Crystal record: In7PAs6 (R3m)

This crystal was modelled from Ga7PAs6 (R3m; itself made from GaAs by substitution) by replacing Ga by In.

The DFT code relaxed the cell in PBE, with the DFT code's soft PAW datasets, plane waves to 420 eV, Gaussian smearing of 0.02 eV. A copy was also relaxed with the machine-learned potential SevenNet-0.

Computing times, on virtual CPUs of a shared Intel Xeon (Granite Rapids) server
Method | k-points | One run
PBE | 7×7×7 | 3.3 min on 4 CPUs
r2SCAN | 7×7×7 | 4.9 min on 8 CPUs
SevenNet-0 | n/a | under 1 s on 1 CPU
One run is the wall time to compute the 14-atom cell from scratch, at fixed geometry with those k-points, plus any analysis of its bands, orbitals and charges, which differs between methods.

The formation energy's elemental references include orthorhombic P.

The crystal is trigonal (R3m). Its primitive cell in extended XYZ format, in Å:
14
Lattice="2.1763 1.2565 24.859 -2.1763 1.2565 24.859 0 -2.513 24.859" pbc="T T T"
P 0 0 71.904
In 0 0 74.493
In 0 0 21.393
In 0 0 42.672
In 0 0 63.953
In 0 0 10.654
In 0 0 31.934
In 0 0 53.213
As 0 0 18.714
As 0 0 39.995
As 0 0 61.275
As 0 0 7.977
As 0 0 29.257
As 0 0 50.538

Method | Formation energy (eV/atom) | Volume per atom (Å³) | Bulk modulus (GPa)
PBE | −0.237 | 29.13 | n/a
SevenNet-0 | −0.224 | 29.11 | 42

It has no band gap in PBE.

At 0 K, SevenNet-0 finds no imaginary vibration at the zone centre.